Relaxed structures: Co4ZnGaN2

In Co4ZnGaN2, every Co atom was replaced by Fe, Ni or Cd. Each began in the structure of Co4ZnGaN2, and the atoms and the lattice relaxed within its symmetry.

Cd4ZnGaN2 (P-6m2), unstable to distortion according to a learned potential, relaxed in PBEsol:
{"group": "P-6m2", "cell": {"a": 3.384, "c": 13.381}, "sites": [["Cd", "2g", 0, 0, 0.3365], ["Cd", "2h", "1/3", "2/3", 0.1496], ["Ga", "1d", "1/3", "2/3", 0.5], ["N", "2i", "2/3", "1/3", 0.2414], ["Zn", "1a", 0, 0, 0]]}

Cd4ZnGaN2 (P-6m2), unstable to distortion according to a learned potential, relaxed in r2SCAN+rVV10:
{"group": "P-6m2", "cell": {"a": 3.395, "c": 13.403}, "sites": [["Cd", "2g", 0, 0, 0.336], ["Cd", "2h", "1/3", "2/3", 0.1495], ["Ga", "1d", "1/3", "2/3", 0.5], ["N", "2i", "2/3", "1/3", 0.2411], ["Zn", "1a", 0, 0, 0]]}

Cd4ZnGaN2 (P-6m2), unstable to distortion according to a learned potential, relaxed in HSE06:
{"group": "P-6m2", "cell": {"a": 3.401, "c": 13.966}, "sites": [["Cd", "2g", 0, 0, 0.3321], ["Cd", "2h", "1/3", "2/3", 0.1546], ["Ga", "1d", "1/3", "2/3", 0.5], ["N", "2i", "2/3", "1/3", 0.2417], ["Zn", "1a", 0, 0, 0]]}

Cd4ZnGaN2 (P-6m2), held on the lattice of Co4ZnGaN2, relaxed in r2SCAN:
{"group": "P-6m2", "cell": {"a": 2.746, "c": 12.303}, "sites": [["Cd", "2g", 0, 0, 0.3541], ["Cd", "2h", "1/3", "2/3", 0.1402], ["Ga", "1d", "1/3", "2/3", 0.5], ["N", "2i", "2/3", "1/3", 0.2459], ["Zn", "1a", 0, 0, 0]]}

Cd4ZnGaN2 (P-6m2), held on the lattice of Co4ZnGaN2, relaxed in PBEsol:
{"group": "P-6m2", "cell": {"a": 2.739, "c": 12.224}, "sites": [["Cd", "2g", 0, 0, 0.3546], ["Cd", "2h", "1/3", "2/3", 0.1401], ["Ga", "1d", "1/3", "2/3", 0.5], ["N", "2i", "2/3", "1/3", 0.246], ["Zn", "1a", 0, 0, 0]]}

Cd4ZnGaN2 (P-6m2), held on the lattice of Co4ZnGaN2, relaxed in r2SCAN+rVV10:
{"group": "P-6m2", "cell": {"a": 2.736, "c": 12.273}, "sites": [["Cd", "2g", 0, 0, 0.3543], ["Cd", "2h", "1/3", "2/3", 0.1401], ["Ga", "1d", "1/3", "2/3", 0.5], ["N", "2i", "2/3", "1/3", 0.2459], ["Zn", "1a", 0, 0, 0]]}

Cd4ZnGaN2 (P-6m2), held on the lattice of Co4ZnGaN2, relaxed in HSE06:
{"group": "P-6m2", "cell": {"a": 2.733, "c": 12.376}, "sites": [["Cd", "2g", 0, 0, 0.353], ["Cd", "2h", "1/3", "2/3", 0.141], ["Ga", "1d", "1/3", "2/3", 0.5], ["N", "2i", "2/3", "1/3", 0.2457], ["Zn", "1a", 0, 0, 0]]}
